Relaxed structures: LuLi2GaS4

In LuLi2GaS4, every Li atom was replaced by Na or Au. Each began in the structure of LuLi2GaS4, and the atoms and the lattice relaxed within its symmetry.

LuLi2GaS4 (I-4), relaxed in r2SCAN (our DFT code):
{"group": "I-4", "cell": {"a": 5.671, "c": 11.072}, "sites": [["Ga", "2c", 0, 0.5, 0.25], ["Li", "2a", 0, 0, 0], ["Li", "2d", 0, 0.5, 0.75], ["Lu", "2b", 0, 0, 0.5], ["S", "8g", 0.2265, 0.7429, 0.1326]]}

LuLi2GaS4 (I-4), relaxed in PBEsol+D3(BJ) (GPAW):
{"group": "I-4", "cell": {"a": 5.564, "c": 10.977}, "sites": [["Ga", "2c", 0, 0.5, 0.25], ["Li", "2a", 0, 0, 0], ["Li", "2d", 0, 0.5, 0.75], ["Lu", "2b", 0, 0, 0.5], ["S", "8g", 0.229, 0.7506, 0.132]]}

LuLi2GaS4 (I-4), relaxed in r2SCAN+D4 (our DFT code):
{"group": "I-4", "cell": {"a": 5.641, "c": 11.046}, "sites": [["Ga", "2c", 0, 0.5, 0.25], ["Li", "2a", 0, 0, 0], ["Li", "2d", 0, 0.5, 0.75], ["Lu", "2b", 0, 0, 0.5], ["S", "8g", 0.2265, 0.7448, 0.1326]]}

LuLi2GaS4 (I-4), relaxed in MS-PBEl (VASP):
{"group": "I-4", "cell": {"a": 5.715, "c": 11.165}, "sites": [["Ga", "2c", 0, 0.5, 0.25], ["Li", "2a", 0, 0, 0], ["Li", "2d", 0, 0.5, 0.75], ["Lu", "2b", 0, 0, 0.5], ["S", "8g", 0.2269, 0.7413, 0.1325]]}

LuNa2GaS4 (I-4), relaxed in r2SCAN (our DFT code):
{"group": "I-4", "cell": {"a": 6.383, "c": 10.138}, "sites": [["Ga", "2c", 0, 0.5, 0.25], ["Lu", "2b", 0, 0, 0.5], ["Na", "2a", 0, 0, 0], ["Na", "2d", 0, 0.5, 0.75], ["S", "8g", 0.2016, 0.2723, 0.369]]}

LuNa2GaS4 (I-4), relaxed in MS-PBEl (VASP):
{"group": "I-4", "cell": {"a": 6.384, "c": 10.549}, "sites": [["Ga", "2c", 0, 0.5, 0.25], ["Lu", "2b", 0, 0, 0.5], ["Na", "2a", 0, 0, 0], ["Na", "2d", 0, 0.5, 0.75], ["S", "8g", 0.1982, 0.2714, 0.3688]]}

LuAu2GaS4 (I-4), unstable to distortion according to a learned potential, relaxed in r2SCAN (our DFT code):
{"group": "I-4", "cell": {"a": 5.625, "c": 11.636}, "sites": [["Au", "2a", 0, 0, 0], ["Au", "2d", 0, 0.5, 0.75], ["Ga", "2c", 0, 0.5, 0.25], ["Lu", "2b", 0, 0, 0.5], ["S", "8g", 0.2284, 0.7356, 0.1346]]}

LuAu2GaS4 (I-4), unstable to distortion according to a learned potential, relaxed in PBEsol (our DFT code):
{"group": "I-4", "cell": {"a": 5.541, "c": 11.665}, "sites": [["Au", "2a", 0, 0, 0], ["Au", "2d", 0, 0.5, 0.75], ["Ga", "2c", 0, 0.5, 0.25], ["Lu", "2b", 0, 0, 0.5], ["S", "8g", 0.2292, 0.7408, 0.1343]]}

LuAu2GaS4 (I-4), unstable to distortion according to a learned potential, relaxed in PBEsol+D3(BJ) (GPAW):
{"group": "I-4", "cell": {"a": 5.492, "c": 11.698}, "sites": [["Au", "2a", 0, 0, 0], ["Au", "2d", 0, 0.5, 0.75], ["Ga", "2c", 0, 0.5, 0.25], ["Lu", "2b", 0, 0, 0.5], ["S", "8g", 0.2307, 0.7413, 0.1337]]}

LuAu2GaS4 (I-4), unstable to distortion according to a learned potential, relaxed in r2SCAN+D4 (our DFT code):
{"group": "I-4", "cell": {"a": 5.596, "c": 11.626}, "sites": [["Au", "2a", 0, 0, 0], ["Au", "2d", 0, 0.5, 0.75], ["Ga", "2c", 0, 0.5, 0.25], ["Lu", "2b", 0, 0, 0.5], ["S", "8g", 0.2284, 0.736, 0.1346]]}

LuAu2GaS4 (I-4), unstable to distortion according to a learned potential, relaxed in MS-PBEl (VASP):
{"group": "I-4", "cell": {"a": 5.628, "c": 11.7}, "sites": [["Au", "2a", 0, 0, 0], ["Au", "2d", 0, 0.5, 0.75], ["Ga", "2c", 0, 0.5, 0.25], ["Lu", "2b", 0, 0, 0.5], ["S", "8g", 0.2284, 0.7395, 0.1345]]}
